Relaxed structures: Ge2Ga2O5

In Ge2Ga2O5, every Ga atom was replaced by Al, Y or In. Each began in the structure of Ge2Ga2O5, and the atoms and the lattice relaxed within its symmetry.

Ge2Ga2O5 (P-3m1), unstable to distortion according to a learned potential, relaxed in LDA (CP2K):
{"group": "P-3m1", "cell": {"a": 3.06, "c": 12.583}, "sites": [["Ga", "2c", 0, 0, 0.3414], ["Ge", "2d", "1/3", "2/3", 0.8838], ["O", "1a", 0, 0, 0], ["O", "2d", "1/3", "2/3", 0.2341], ["O", "2d", "1/3", "2/3", 0.6037]]}

Ge2Al2O5 (P-3m1), unstable to distortion according to a learned potential, relaxed in LDA (CP2K):
{"group": "P-3m1", "cell": {"a": 2.935, "c": 12.826}, "sites": [["Al", "2c", 0, 0, 0.3419], ["Ge", "2d", "1/3", "2/3", 0.8821], ["O", "1a", 0, 0, 0], ["O", "2d", "1/3", "2/3", 0.2419], ["O", "2d", "1/3", "2/3", 0.6079]]}

Ge2Y2O5 (P-3m1), unstable to distortion according to a learned potential, relaxed in LDA (CP2K):
{"group": "P-3m1", "cell": {"a": 3.419, "c": 12.388}, "sites": [["Ge", "2d", "1/3", "2/3", 0.8951], ["O", "1a", 0, 0, 0], ["O", "2d", "1/3", "2/3", 0.2137], ["O", "2d", "1/3", "2/3", 0.6093], ["Y", "2c", 0, 0, 0.3301]]}

Ge2In2O5 (P-3m1), held on the lattice of Ge2Ga2O5, relaxed in LDA (CP2K):
{"group": "P-3m1", "cell": {"a": 3.06, "c": 12.579}, "sites": [["Ge", "2d", "1/3", "2/3", 0.887], ["In", "2c", 0, 0, 0.3447], ["O", "1a", 0, 0, 0], ["O", "2d", "1/3", "2/3", 0.2268], ["O", "2d", "1/3", "2/3", 0.5795]]}
